Relaxed structures: CdS

A uniaxial stress strained CdS along [110]. Positive strain is tensile. The atoms and the rest of the lattice relaxed, so that the only stress is the imposed one.

CdS (F-43m), relaxed in optB88-vdW (CP2K):
{"group": "F-43m", "cell": {"a": 5.959}, "sites": [["Cd", "4a", 0, 0, 0], ["S", "4d", 0.25, 0.25, 0.75]]}

CdS (F-43m), +1% uniaxial strain along [110], relaxed in HSE06 (our DFT code):
{"group": "Imm2", "cell": {"a": 4.164, "b": 4.203, "c": 5.841}, "sites": [["Cd", "2a", 0, 0, 0.001], ["S", "2b", 0, 0.5, 0.249]]}

CdS (F-43m), +1% uniaxial strain along [110], relaxed in PBEsol (our DFT code):
{"group": "Imm2", "cell": {"a": 4.12, "b": 4.16, "c": 5.779}, "sites": [["Cd", "2a", 0, 0, 0.0011], ["S", "2b", 0, 0.5, 0.2489]]}

CdS (F-43m), +1% uniaxial strain along [110], relaxed in LDA (VASP):
{"group": "Imm2", "cell": {"a": 4.087, "b": 4.125, "c": 5.73}, "sites": [["Cd", "2a", 0, 0, 0.0011], ["S", "2b", 0, 0.5, 0.2489]]}

CdS (F-43m), +1% uniaxial strain along [110], relaxed in optB88-vdW (CP2K):
{"group": "Imm2", "cell": {"a": 4.216, "b": 4.255, "c": 5.912}, "sites": [["Cd", "2a", 0, 0, 0.001], ["S", "2b", 0, 0.5, 0.249]]}

CdS (F-43m), +2% uniaxial strain along [110], relaxed in HSE06 (our DFT code):
{"group": "Imm2", "cell": {"a": 4.166, "b": 4.245, "c": 5.796}, "sites": [["Cd", "2a", 0, 0, 0.002], ["S", "2b", 0, 0.5, 0.248]]}

CdS (F-43m), +2% uniaxial strain along [110], relaxed in PBEsol (our DFT code):
{"group": "Imm2", "cell": {"a": 4.123, "b": 4.201, "c": 5.732}, "sites": [["Cd", "2a", 0, 0, 0.9979], ["S", "2b", 0, 0.5, 0.7521]]}

CdS (F-43m), +2% uniaxial strain along [110], relaxed in LDA (VASP):
{"group": "Imm2", "cell": {"a": 4.089, "b": 4.166, "c": 5.683}, "sites": [["Cd", "2a", 0, 0, 0.0022], ["S", "2b", 0, 0.5, 0.2478]]}

CdS (F-43m), +2% uniaxial strain along [110], relaxed in optB88-vdW (CP2K):
{"group": "Imm2", "cell": {"a": 4.22, "b": 4.298, "c": 5.862}, "sites": [["Cd", "2a", 0, 0, 0.998], ["S", "2b", 0, 0.5, 0.752]]}

CdS (F-43m), +3% uniaxial strain along [110], relaxed in HSE06 (our DFT code):
{"group": "Imm2", "cell": {"a": 4.169, "b": 4.287, "c": 5.749}, "sites": [["Cd", "2a", 0, 0, 0.003], ["S", "2b", 0, 0.5, 0.247]]}

CdS (F-43m), +3% uniaxial strain along [110], relaxed in PBEsol (our DFT code):
{"group": "Imm2", "cell": {"a": 4.126, "b": 4.242, "c": 5.683}, "sites": [["Cd", "2a", 0, 0, 0.0031], ["S", "2b", 0, 0.5, 0.2469]]}

CdS (F-43m), +3% uniaxial strain along [110], relaxed in r2SCAN (our DFT code):
{"group": "Imm2", "cell": {"a": 4.166, "b": 4.281, "c": 5.732}, "sites": [["Cd", "2a", 0, 0, 0.0031], ["S", "2b", 0, 0.5, 0.2469]]}

CdS (F-43m), +3% uniaxial strain along [110], relaxed in LDA (VASP):
{"group": "Imm2", "cell": {"a": 4.093, "b": 4.207, "c": 5.634}, "sites": [["Cd", "2a", 0, 0, 0.0032], ["S", "2b", 0, 0.5, 0.2468]]}

CdS (F-43m), +3% uniaxial strain along [110], relaxed in optB88-vdW (CP2K):
{"group": "Imm2", "cell": {"a": 4.223, "b": 4.34, "c": 5.811}, "sites": [["Cd", "2a", 0, 0, 0.0029], ["S", "2b", 0, 0.5, 0.2471]]}

CdS (F-43m), +3% uniaxial strain along [110], other dimensions held, relaxed in HSE06 (our DFT code):
{"group": "Imm2", "cell": {"a": 4.162, "b": 4.287, "c": 5.886}, "sites": [["Cd", "2a", 0, 0, 0.0029], ["S", "2b", 0, 0.5, 0.2471]]}

CdS (F-43m), +3% uniaxial strain along [110], other dimensions held, relaxed in PBEsol (our DFT code):
{"group": "Imm2", "cell": {"a": 4.118, "b": 4.242, "c": 5.824}, "sites": [["Cd", "2a", 0, 0, 0.0031], ["S", "2b", 0, 0.5, 0.2469]]}

CdS (F-43m), +3% uniaxial strain along [110], other dimensions held, relaxed in r2SCAN (our DFT code):
{"group": "Imm2", "cell": {"a": 4.156, "b": 4.281, "c": 5.878}, "sites": [["Cd", "2a", 0, 0, 0.0031], ["S", "2b", 0, 0.5, 0.2469]]}

CdS (F-43m), +3% uniaxial strain along [110], other dimensions held, relaxed in LDA (VASP):
{"group": "Imm2", "cell": {"a": 4.085, "b": 4.207, "c": 5.776}, "sites": [["Cd", "2a", 0, 0, 0.0032], ["S", "2b", 0, 0.5, 0.2468]]}

CdS (F-43m), +3% uniaxial strain along [110], other dimensions held, relaxed in optB88-vdW (CP2K):
{"group": "Imm2", "cell": {"a": 4.213, "b": 4.34, "c": 5.959}, "sites": [["Cd", "2a", 0, 0, 0.0029], ["S", "2b", 0, 0.5, 0.2471]]}
